Monoclinic Ta2VNb3C6 from first principles

This crystal was built from TaNbC2 (C2/m; itself made from TaC by substitution) by replacing 33.3% of the Ta by V in an ordered pattern.

The geometry is from PBEsol (VASP, 520 eV cutoff) under symmetry constraints. Values from the machine-learned potential PET-OMAD-S follow a separate relaxation.

Computing times, on virtual CPUs of a shared server
Method | k-points | One run
PBEsol (VASP) | 9×5×9 | 2.4 min on 4 CPUs
r2SCAN (VASP) | 9×5×9 | 6.4 min on 4 CPUs
PET-OMAD-S | n/a | under 1 s on 1 CPU
One run is the wall time to compute the 12-atom cell from scratch, at fixed geometry with those k-points, plus any analysis of its bands, orbitals and charges, which differs between methods.

The density of states is a broadened average over interpolated bands, and can be 20% or more from the value at the Fermi level itself. The formation energy's elemental references include diamond-cubic C.

The crystal is monoclinic (C2/m). Its primitive cell in POSCAR format:
Ta2VNb3C6
1.0
0 3.1182 0
-1.424 0 6.0502
6.7898 -1.5591 0.0061
C Nb V Ta
6 3 1 2
Direct
0.3327 0.4144 0.6654
0.0009 0.7599 0.0018
0.6673 0.5856 0.3346
0.6644 0.0806 0.3289
0.3356 0.9194 0.6711
0.9991 0.2401 0.9982
0.1632 0.3294 0.3264
0.8368 0.6706 0.6736
0.5 0.5 0
0.5 0 0
0.1636 0.8341 0.3272
0.8364 0.1659 0.6728

Property | Method and value
Formation energy (eV/atom) | PBEsol gives −0.611, PET-OMAD-S gives −0.611
Volume per atom (Å³) | PBEsol gives 10.68, PET-OMAD-S gives 10.68
Bulk modulus (GPa) | PET-OMAD-S gives 286
Density of states within 0.4 eV of E_F (states/eV per atom) | PBEsol gives 0.38

It has no band gap in PBEsol, and the states at the Fermi level are mainly Nb d and V d.

At 0 K, PET-OMAD-S finds it unstable, with imaginary vibration at the zone centre (down to 36i cm⁻¹). Its PBEsol energy of mixing from TaNbC2 and VNbC2 in the C2/m structure is +9 meV/atom.